Trigonal Cu6SnWSeS7 from first principles

This crystal was derived from Cu6SnWSe8 (F-43m) by replacing 87.5% of the Se by S in an ordered pattern.

We optimised the atoms and lattice with plane-wave r2SCAN in our DFT code, keeping the symmetry. For comparison we relaxed it with the hybrid HSE06 (VASP) and PBEsol (our DFT code).

Computing times, on virtual CPUs of a shared AMD EPYC server
Method | k-points | One run
r2SCAN (our DFT code) | 4×4×4 | 86 s on 1 CPU
PBEsol (our DFT code) | 4×4×4 | 44 s on 1 CPU
r2SCAN+SOC (our DFT code) | 4×4×4 | 2.4 min on 8 CPUs
HSE06 (VASP) | 2×2×2 | not given
One run is the wall time to compute the 16-atom cell from scratch, at fixed geometry with those k-points, plus any analysis of its bands, orbitals and charges, which differs between methods. Semilocal runs correct the energies, forces and stresses of HSE06 (VASP) for a coarse k-mesh, and a single run's time leaves them out.

Spin-orbit coupling is left out of the properties listed below, though the crystal holds W. The formation energy's elemental references include the S8 molecule. The HSE06 k-mesh is coarse, which can put its gap about 0.05 eV off.

The crystal is trigonal (R3m). Its primitive cell in fractional coordinates:
a, b, c = 7.716, 7.697, 7.697 Å; α, β, γ = 60°, 60.08°, 60.08°
Cu 0.7418 0.246 0.246
Cu 0.7418 0.246 0.7662
Cu 0.2545 0.7478 0.7478
Cu 0.2545 0.7478 0.25
Cu 0.7418 0.7662 0.246
Cu 0.2545 0.25 0.7478
S 0.3799 0.3798 0.3798
S 0.3799 0.3798 0.8605
S 0.3799 0.8605 0.3798
S 0.8837 0.8796 0.8796
S 0.3631 0.879 0.879
S 0.8837 0.8796 0.3571
S 0.8837 0.3571 0.8796
Se 0.8498 0.3834 0.3834
Sn 0.2518 0.2494 0.2494
W 0.0056 0.9981 0.9981

Property | Method and value
Band gap (eV) | r2SCAN gives 0.67, HSE06 gives 1.65, PBEsol gives 0.30
Formation energy (eV/atom) | r2SCAN gives −0.494, HSE06 gives −0.484, PBEsol gives −0.409
Volume per atom (Å³) | r2SCAN gives 20.23, HSE06 gives 20.73, PBEsol gives 19.73
Bulk modulus (GPa) | PBEsol gives 64

In r2SCAN the gap is direct; the valence edge is mainly Cu d and S p.

At 0 K, r2SCAN finds no imaginary vibration at the zone centre.